Relaxed structures: CoSi2

Biaxial strain was applied to CoSi2 in the (001) plane. Positive strain is tensile. The atoms and the rest of the lattice relaxed, so that the only stress is the imposed one.

CoSi2 (Fm-3m), -1% biaxial strain in the (001) plane, relaxed in r2SCAN (VASP):
{"group": "I4/mmm", "cell": {"a": 3.719, "c": 5.381}, "sites": [["Co", "2a", 0, 0, 0], ["Si", "4d", 0, 0.5, 0.25]]}

CoSi2 (Fm-3m), -1% biaxial strain in the (001) plane, relaxed in vdW-DF (SIESTA):
{"group": "I4/mmm", "cell": {"a": 3.815, "c": 5.522}, "sites": [["Co", "2a", 0, 0, 0], ["Si", "4d", 0, 0.5, 0.25]]}

CoSi2 (Fm-3m), -2% biaxial strain in the (001) plane, relaxed in r2SCAN (VASP):
{"group": "I4/mmm", "cell": {"a": 3.682, "c": 5.453}, "sites": [["Co", "2a", 0, 0, 0], ["Si", "4d", 0, 0.5, 0.25]]}

CoSi2 (Fm-3m), -2% biaxial strain in the (001) plane, relaxed in vdW-DF (SIESTA):
{"group": "I4/mmm", "cell": {"a": 3.776, "c": 5.597}, "sites": [["Co", "2a", 0, 0, 0], ["Si", "4d", 0, 0.5, 0.25]]}

CoSi2 (Fm-3m), -3% biaxial strain in the (001) plane, relaxed in r2SCAN (VASP):
{"group": "I4/mmm", "cell": {"a": 3.644, "c": 5.53}, "sites": [["Co", "2a", 0, 0, 0], ["Si", "4d", 0, 0.5, 0.25]]}

CoSi2 (Fm-3m), -3% biaxial strain in the (001) plane, relaxed in PBEsol (VASP):
{"group": "I4/mmm", "cell": {"a": 3.644, "c": 5.53}, "sites": [["Co", "2a", 0, 0, 0], ["Si", "4d", 0, 0.5, 0.25]]}

CoSi2 (Fm-3m), -3% biaxial strain in the (001) plane, relaxed in vdW-DF (SIESTA):
{"group": "I4/mmm", "cell": {"a": 3.738, "c": 5.679}, "sites": [["Co", "2a", 0, 0, 0], ["Si", "4d", 0, 0.5, 0.25]]}

CoSi2 (Fm-3m), -3% biaxial strain in the (001) plane, other dimensions held, relaxed in r2SCAN (VASP):
{"group": "I4/mmm", "cell": {"a": 3.644, "c": 5.313}, "sites": [["Co", "2a", 0, 0, 0], ["Si", "4d", 0, 0.5, 0.25]]}

CoSi2 (Fm-3m), -3% biaxial strain in the (001) plane, other dimensions held, relaxed in PBEsol (VASP):
{"group": "I4/mmm", "cell": {"a": 3.644, "c": 5.313}, "sites": [["Co", "2a", 0, 0, 0], ["Si", "4d", 0, 0.5, 0.25]]}

CoSi2 (Fm-3m), -3% biaxial strain in the (001) plane, other dimensions held, relaxed in vdW-DF (SIESTA):
{"group": "I4/mmm", "cell": {"a": 3.738, "c": 5.45}, "sites": [["Co", "2a", 0, 0, 0], ["Si", "4d", 0, 0.5, 0.25]]}
